Crystal record: PtBiS (P213)

The starting structure is a calculated one, made by putting other elements into a structure from the Materials Project or the Crystallography Open Database and relaxing it with the learned potential PET-OMat.

We optimised the atoms and lattice with plane-wave r2SCAN in our DFT code, keeping the symmetry. We then ran the hybrid HSE06 (our DFT code) on the result. For comparison we relaxed it with PBEsol (our DFT code) and the machine-learned potential PET-MAD-S 1.6.

Computing times, on virtual CPUs of a shared AMD EPYC server
Method | k-points | One run
r2SCAN (our DFT code) | 5×5×5 | 42 s on 1 CPU
r2SCAN (VASP) | 5×5×5 | not given
PBEsol (our DFT code) | 5×5×5 | 29 s on 1 CPU
r2SCAN+SOC (our DFT code) | 5×5×5 | 52 s on 2 CPUs
MS-B86bl (VASP) | 5×5×5 | not given
HSE06 (our DFT code) | 5×5×5 | 57 s on 6 CPUs
HSEsol+SOC (our DFT code) | 5×5×5 | 3.1 min on 16 CPUs
PET-MAD-S 1.6 | n/a | under 1 s on 1 CPU
One run is the wall time to compute the 12-atom cell from scratch, at fixed geometry with those k-points, plus any analysis of its bands, orbitals and charges, which differs between methods.

The formation energy's elemental references include the S8 molecule. HSE06 tends to make a metal's bands too wide and its moments too large, so a GGA is often nearer to measurement. The density of states is a broadened average over interpolated bands, and can be 20% or more from the value at the Fermi level itself.

Formation energy (eV/atom): r2SCAN gives −0.374, PBEsol gives −0.356, PET-MAD-S 1.6 gives −0.375
Volume per atom (Å³): r2SCAN gives 21.38, PBEsol gives 20.72, PET-MAD-S 1.6 gives 21.45
Bulk modulus (GPa): PBEsol gives 113, PET-MAD-S 1.6 gives 95
Density of states within 0.4 eV of E_F (states/eV per atom): r2SCAN gives 0.42, HSE06 gives 0.36, PBEsol gives 0.44
Shear modulus (GPa): PBEsol gives 37, PET-MAD-S 1.6 gives 33
Debye temperature from elasticity (K): PBEsol gives 218, PET-MAD-S 1.6 gives 206
Highest phonon at Γ (cm⁻¹): PBEsol gives 264, PET-MAD-S 1.6 gives 249

It has no band gap in r2SCAN, and the states at the Fermi level are mainly Pt d and S p. It has none in HSE06 or HSEsol+SOC either.

At 0 K, PBEsol finds no imaginary vibration at the zone centre.

Cubic, P213 (No. 198), with a = 6.354 Å
S 4a (0.115, 0.885, 0.385)
Pt 4a (0.018, 0.018, 0.018)
Bi 4a (0.373, 0.373, 0.373)